Relaxed structures from a DFT study of Si on In's site in In2O3 (Ia-3); S6-symmetric In site

They can include metastable forms, forms that only their symmetry keeps from distorting, and reference structures, such as a clean host or a free molecule. Many lattices were held, and may come from another functional.

A supercell with the defect (31 In, 48 O and 1 Si atoms, charge +1), relaxed in r2SCAN:
80
Lattice="0 0 -10.1756 0 10.1756 0 10.1756 0 0" pbc="T T T"
In 7.685 2.14 -10.14
In 2.515 2.861 -10.141
O 8.957 8.961 -9.453
O 3.706 1.362 -9.221
O 6.544 3.732 -9.202
O 1.424 6.5 -9.218
O 9.453 1.218 -8.961
O 1.214 9.453 -8.958
O 6.5 0.958 -8.752
O 0.954 3.706 -8.814
O 8.83 6.139 -8.769
O 6.067 6.544 -8.85
O 4.036 8.769 -8.83
O 3.734 4.122 -8.745
In 5.11 2.56 -7.969
In 0.035 7.686 -8.035
In 2.861 0.035 -7.66
In 8.035 10.14 -7.685
In 2.206 5.11 -7.615
In 7.299 5.11 -7.639
In 0.035 2.515 -7.314
In 5.066 7.64 -7.299
O 1.362 0.954 -6.47
O 8.85 4.109 -6.544
O 3.744 6.072 -6.506
O 9.218 8.752 -6.499
O 6.444 9.203 -6.544
O 4.122 1.431 -6.441
O 6.072 3.67 -6.432
O 0.973 6.544 -6.444
O 8.769 1.346 -6.139
O 1.431 3.734 -6.054
O 6.506 6.432 -6.072
O 3.631 8.85 -6.067
In 0 0 -5.088
In 5.088 0 -5.088
In 2.561 2.206 -5.065
In 7.64 2.876 -5.11
In 0 5.088 -5.088
In 5.088 5.088 -5.088
In 2.536 7.299 -5.066
In 7.615 7.97 -5.11
O 6.545 1.325 -4.109
O 3.669 3.744 -4.103
O 8.745 6.441 -4.121
O 1.406 8.83 -4.037
O 0.958 1.424 -3.676
O 9.203 3.631 -3.732
O 6.432 4.103 -3.669
O 4.103 6.506 -3.743
O 6.054 8.745 -3.734
O 8.814 9.221 -3.706
O 3.732 0.973 -3.631
O 1.325 6.067 -3.631
In 5.11 2.536 -2.876
In 10.141 7.661 -2.861
In 7.97 5.066 -2.56
In 2.141 0.036 -2.49
In 2.876 5.066 -2.536
In 7.314 10.141 -2.515
In 5.065 7.615 -2.206
In 10.14 2.49 -2.14
O 1.346 4.037 -1.406
O 6.441 6.054 -1.431
O 9.221 6.47 -1.361
O 3.676 9.218 -1.424
O 6.139 1.406 -1.346
O 4.109 3.631 -1.325
O 8.961 0.723 -1.218
O 0.723 8.958 -1.214
O 8.752 3.676 -0.958
O 3.631 6.444 -0.973
O 6.47 8.814 -0.954
O 1.218 1.215 -0.722
Si 0 0 0
In 5.088 0 0
In 0 5.088 0
In 5.088 5.088 0
In 7.66 7.314 -0.034
In 2.49 8.035 -0.036

A supercell with the defect (63 In, 96 O and 1 Si atoms, charge +1), relaxed in r2SCAN:
160
Lattice="-10.1756 -10.1756 0 -10.1756 0 -10.1756 0 -10.1756 -10.1756" pbc="T T T"
O -11.389 -11.39 -19.626
O -14.272 -13.813 -19.022
O -16.616 -16.236 -18.921
In -12.314 -10.216 -17.863
In -13.053 -15.241 -17.816
In -15.264 -12.719 -17.465
In -10.143 -7.668 -17.492
O -16.609 -14.282 -16.684
O -11.134 -11.605 -16.68
O -13.896 -11.148 -16.712
O -8.82 -9.223 -16.678
O -16.236 -18.921 -16.617
O -14.281 -16.683 -16.609
O -11.592 -8.836 -16.316
O -18.921 -16.616 -16.236
O -13.84 -13.92 -16.238
In -12.719 -17.465 -15.264
In -15.267 -15.267 -15.267
In -12.725 -12.38 -15.279
In -10.175 -10.177 -15.272
In -7.62 -7.973 -15.255
In -17.816 -13.053 -15.241
O -13.813 -19.021 -14.271
O -16.683 -16.609 -14.282
O -11.602 -13.92 -14.299
O -8.76 -11.525 -14.294
O -13.831 -8.836 -14.307
O -11.148 -16.712 -13.896
O -16.238 -13.84 -13.92
O -14.299 -11.602 -13.919
O -11.528 -11.148 -13.875
O -9.206 -8.755 -13.921
O -11.146 -6.523 -13.93
O -13.92 -16.238 -13.84
O -19.022 -14.271 -13.813
O -8.836 -14.307 -13.831
O -6.421 -9.205 -13.828
In -15.241 -17.816 -13.054
In -10.178 -12.728 -13.066
In -17.465 -15.264 -12.719
In -12.38 -15.279 -12.725
In -13.066 -10.178 -12.728
In -7.976 -10.179 -12.719
In -2.86 -10.208 -12.683
In -12.378 -5.096 -12.731
In -15.279 -12.725 -12.38
In -5.096 -12.731 -12.378
In -10.172 -7.632 -12.376
In -10.216 -17.863 -12.314
O -8.835 -16.316 -11.592
O -13.92 -14.299 -11.602
O -16.68 -11.134 -11.605
O -6.43 -11.146 -11.596
O -11.521 -9.212 -11.608
O -8.825 -6.058 -11.591
O -11.148 -13.875 -11.528
O -9.212 -11.607 -11.521
O -14.294 -8.76 -11.526
O -4.035 -8.76 -11.516
O -6.044 -6.521 -11.515
O -11.128 -3.673 -11.531
O -11.39 -19.626 -11.389
O -19.625 -11.389 -11.39
O -11.605 -16.68 -11.134
O -16.712 -13.896 -11.148
O -6.523 -13.93 -11.146
O -13.874 -11.527 -11.148
O -3.673 -11.531 -11.128
O -8.744 -8.83 -11.139
O -11.596 -6.43 -11.145
In -10.177 -15.272 -10.175
In -12.728 -13.066 -10.178
In -7.632 -12.376 -10.172
In -17.863 -12.314 -10.216
In -15.272 -10.174 -10.177
In -10.176 -10.176 -10.176
In -5.08 -10.177 -10.174
In -12.719 -7.976 -10.179
In -7.624 -7.285 -10.173
In -10.174 -5.08 -10.177
In -5.088 -5.088 -10.176
In -12.683 -2.86 -10.208
In -7.668 -17.491 -10.143
In -2.489 -8.037 -10.135
O -8.755 -13.921 -9.206
O -11.608 -11.521 -9.212
O -16.678 -8.82 -9.223
O -6.477 -8.824 -9.203
O -3.639 -6.455 -9.203
O -13.828 -6.421 -9.205
O -8.746 -3.671 -9.217
O -0.726 -8.963 -8.961
O -8.961 -0.726 -8.962
O -9.223 -16.678 -8.82
O -11.526 -14.294 -8.76
O -14.307 -13.83 -8.836
O -16.316 -11.592 -8.836
O -6.057 -11.592 -8.826
O -13.921 -9.206 -8.755
O -11.14 -8.744 -8.83
O -9.203 -6.477 -8.824
O -11.516 -4.035 -8.76
O -8.83 -11.139 -8.744
O -3.672 -9.217 -8.746
O -6.432 -6.052 -8.749
In -10.179 -12.719 -7.976
In -15.255 -7.62 -7.973
In -5.072 -7.627 -7.971
In -10.135 -2.488 -8.037
In -17.491 -10.143 -7.668
In -7.973 -15.255 -7.62
In -12.376 -10.172 -7.632
In -7.285 -10.173 -7.624
In -7.971 -5.072 -7.627
In -2.886 -5.087 -7.632
In -10.173 -7.624 -7.285
In -5.11 -2.536 -7.298
O -13.93 -11.146 -6.523
O -8.824 -9.203 -6.477
O -1.33 -6.08 -6.538
O -11.515 -6.044 -6.521
O -6.431 -4.113 -6.511
O -9.203 -3.639 -6.455
O -9.205 -13.828 -6.421
O -11.145 -11.596 -6.43
O -6.052 -8.749 -6.432
O -4.113 -6.511 -6.431
O -11.591 -8.826 -6.058
O -8.749 -6.432 -6.052
O -3.668 -3.742 -6.07
O -6.538 -1.33 -6.08
O -6.521 -11.516 -6.044
In -12.731 -12.378 -5.096
In -10.177 -10.174 -5.08
In -5.088 -10.176 -5.088
In -7.627 -7.972 -5.072
In -2.536 -7.298 -5.11
In -10.176 -5.088 -5.088
In -5.084 -5.084 -5.085
In 0 -5.088 -5.088
In -7.632 -2.886 -5.087
In -5.088 0 -5.088
O -6.511 -6.431 -4.113
O -1.431 -3.735 -4.116
O -8.76 -11.516 -4.035
O -11.531 -11.128 -3.673
O -9.217 -8.746 -3.671
O -3.742 -6.07 -3.668
O -6.07 -3.668 -3.742
O -4.115 -1.43 -3.735
O -6.455 -9.203 -3.639
In -10.208 -12.683 -2.86
In -5.087 -7.632 -2.886
In -8.037 -10.135 -2.489
In -7.298 -5.11 -2.536
O -3.735 -4.116 -1.43
O -6.08 -6.538 -1.33
O -8.963 -8.961 -0.725
In -5.088 -5.088 0
Si 0 0 0

A supercell with the defect (31 In, 48 O and 1 Si atoms, charge +1), relaxed in HSE06:
80
Lattice="0 0 -10.1514 0 10.1514 0 10.1514 0 0" pbc="T T T"
In 7.667 2.132 -10.12
In 2.511 2.858 -10.114
O 8.934 8.94 -9.428
O 3.699 1.361 -9.198
O 6.528 3.721 -9.179
O 1.417 6.487 -9.195
O 9.428 1.217 -8.94
O 1.212 9.428 -8.934
O 0.954 3.699 -8.791
O 8.806 6.125 -8.752
O 6.053 6.527 -8.828
O 4.026 8.752 -8.806
O 6.487 0.957 -8.734
O 3.725 4.112 -8.725
In 5.099 2.555 -7.952
In 0.031 7.667 -8.019
In 8.019 10.12 -7.667
In 2.858 0.037 -7.641
In 2.199 5.099 -7.596
In 7.28 5.097 -7.622
In 0.037 2.511 -7.293
In 5.054 7.622 -7.28
O 1.361 0.954 -6.452
O 8.828 4.099 -6.527
O 3.734 6.06 -6.49
O 9.195 8.734 -6.487
O 6.43 9.179 -6.528
O 4.111 1.427 -6.427
O 6.06 3.662 -6.417
O 0.973 6.528 -6.43
O 8.752 1.345 -6.125
O 6.49 6.417 -6.059
O 3.624 8.828 -6.053
O 1.427 3.725 -6.04
In 0 0 -5.076
In 5.076 0 -5.076
In 2.555 2.199 -5.052
In 7.622 2.871 -5.097
In 0 5.076 -5.076
In 5.076 5.076 -5.076
In 2.53 7.28 -5.054
In 7.596 7.952 -5.099
O 6.527 1.324 -4.099
O 3.661 3.734 -4.092
O 8.725 6.427 -4.112
O 1.399 8.806 -4.026
O 0.957 1.418 -3.664
O 9.179 3.624 -3.721
O 6.417 4.092 -3.661
O 4.092 6.49 -3.734
O 6.04 8.725 -3.725
O 8.791 9.198 -3.699
O 3.721 0.973 -3.624
O 1.324 6.053 -3.624
In 5.097 2.53 -2.871
In 10.114 7.641 -2.858
In 7.952 5.052 -2.555
In 2.132 0.031 -2.485
In 2.871 5.054 -2.53
In 7.293 10.114 -2.511
In 5.052 7.596 -2.199
In 10.12 2.485 -2.132
O 1.345 4.026 -1.399
O 6.427 6.04 -1.427
O 9.198 6.452 -1.361
O 3.664 9.195 -1.417
O 6.125 1.399 -1.345
O 4.099 3.624 -1.324
O 8.94 0.723 -1.217
O 0.724 8.934 -1.212
O 8.734 3.664 -0.957
O 3.624 6.43 -0.973
O 6.452 8.791 -0.954
O 1.217 1.212 -0.724
Si 0 0 0
In 5.076 0 0
In 0 5.076 0
In 5.076 5.076 0
In 7.641 7.293 -0.037
In 2.485 8.019 -0.031

A supercell with the defect (31 In, 48 O and 1 Si atoms, charge +1), relaxed in PBEsol:
80
Lattice="0 0 -10.1698 0 10.1698 0 10.1698 0 0" pbc="T T T"
In 7.681 2.138 -10.135
In 2.515 2.863 -10.135
O 8.948 8.955 -9.444
O 3.705 1.361 -9.213
O 6.539 3.729 -9.197
O 1.423 6.494 -9.211
O 9.444 1.222 -8.955
O 1.215 9.444 -8.948
O 0.957 3.705 -8.808
O 8.826 6.135 -8.766
O 6.065 6.538 -8.845
O 4.035 8.766 -8.826
O 6.494 0.958 -8.747
O 3.733 4.119 -8.741
In 5.108 2.559 -7.967
In 0.035 7.681 -8.032
In 2.863 0.035 -7.654
In 8.032 10.135 -7.681
In 2.203 5.108 -7.61
In 7.294 5.106 -7.636
In 0.035 2.515 -7.306
In 5.064 7.636 -7.294
O 1.361 0.957 -6.465
O 8.845 4.104 -6.538
O 3.742 6.071 -6.5
O 9.211 8.747 -6.494
O 6.441 9.197 -6.539
O 4.119 1.429 -6.437
O 6.071 3.669 -6.428
O 0.973 6.539 -6.441
O 8.766 1.344 -6.135
O 1.429 3.733 -6.051
O 6.5 6.428 -6.07
O 3.632 8.845 -6.065
In 0 0 -5.085
In 5.085 0 -5.085
In 2.559 2.203 -5.062
In 7.636 2.876 -5.106
In 0 5.085 -5.085
In 5.085 5.085 -5.085
In 2.534 7.294 -5.064
In 7.611 7.967 -5.108
O 6.538 1.325 -4.104
O 3.669 3.742 -4.099
O 8.741 6.437 -4.119
O 1.404 8.826 -4.035
O 0.958 1.423 -3.676
O 9.197 3.631 -3.729
O 6.428 4.099 -3.669
O 4.099 6.5 -3.742
O 6.051 8.741 -3.733
O 8.808 9.213 -3.705
O 3.729 0.973 -3.631
O 1.325 6.065 -3.632
In 5.106 2.534 -2.876
In 10.135 7.655 -2.863
In 7.967 5.062 -2.559
In 2.138 0.035 -2.488
In 2.876 5.064 -2.534
In 7.306 10.135 -2.515
In 5.062 7.611 -2.203
In 10.135 2.488 -2.138
O 1.344 4.035 -1.404
O 6.437 6.051 -1.429
O 9.213 6.465 -1.361
O 3.676 9.211 -1.423
O 6.135 1.404 -1.344
O 4.104 3.632 -1.325
O 8.955 0.726 -1.222
O 0.726 8.948 -1.215
O 8.747 3.676 -0.958
O 3.631 6.441 -0.973
O 6.465 8.808 -0.957
O 1.222 1.215 -0.726
Si 0 0 0
In 5.085 0 0
In 0 5.085 0
In 5.085 5.085 0
In 7.655 7.306 -0.035
In 2.488 8.032 -0.035
